Relaxed structures: NaCr2S4

In NaCr2S4, every Cr atom was replaced by V, Fe or W. Each began in the structure of NaCr2S4, and the atoms and the lattice relaxed within its symmetry.

NaCr2S4 (P2/m), spin-polarized, relaxed in PBEsol (our DFT code):
{"group": "P2/m", "cell": {"a": 5.786, "b": 3.409, "c": 6.817, "beta": 90.44}, "sites": [["Cr", "1a", 0, 0, 0], ["Cr", "1e", 0.5, 0.5, 0], ["Na", "1c", 0, 0, 0.5], ["S", "2m", 0.3384, 0, 0.1927], ["S", "2n", 0.1628, 0.5, 0.8059]]}

NaCr2S4 (P2/m), spin-polarized, relaxed in r2SCAN (our DFT code):
{"group": "P2/m", "cell": {"a": 5.883, "b": 3.448, "c": 6.841, "beta": 90.46}, "sites": [["Cr", "1a", 0, 0, 0], ["Cr", "1e", 0.5, 0.5, 0], ["Na", "1c", 0, 0, 0.5], ["S", "2m", 0.337, 0, 0.1959], ["S", "2n", 0.1632, 0.5, 0.8029]]}

NaW2S4 (P2/m), unstable to distortion according to a learned potential, relaxed in PBEsol (our DFT code):
{"group": "P2/m", "cell": {"a": 5.477, "b": 3.2, "c": 7.503, "beta": 90.14}, "sites": [["Na", "1c", 0, 0, 0.5], ["S", "2m", 0.337, 0, 0.2116], ["S", "2n", 0.1654, 0.5, 0.7886], ["W", "1a", 0, 0, 0], ["W", "1e", 0.5, 0.5, 0]]}

NaW2S4 (P2/m), unstable to distortion according to a learned potential, relaxed in r2SCAN (our DFT code):
{"group": "P2/m", "cell": {"a": 5.642, "b": 3.288, "c": 7.303, "beta": 90.19}, "sites": [["Na", "1c", 0, 0, 0.5], ["S", "2m", 0.3366, 0, 0.2104], ["S", "2n", 0.1661, 0.5, 0.7891], ["W", "1a", 0, 0, 0], ["W", "1e", 0.5, 0.5, 0]]}

NaV2S4 (P2/m), held on the lattice of NaCr2S4, spin-polarized, relaxed in PBE (VASP):
{"group": "P2/m", "cell": {"a": 5.886, "b": 3.46, "c": 6.889, "beta": 90.49}, "sites": [["Na", "1c", 0, 0, 0.5], ["S", "2m", 0.3379, 0, 0.1978], ["S", "2n", 0.1637, 0.5, 0.7996], ["V", "1a", 0, 0, 0], ["V", "1e", 0.5, 0.5, 0]]}
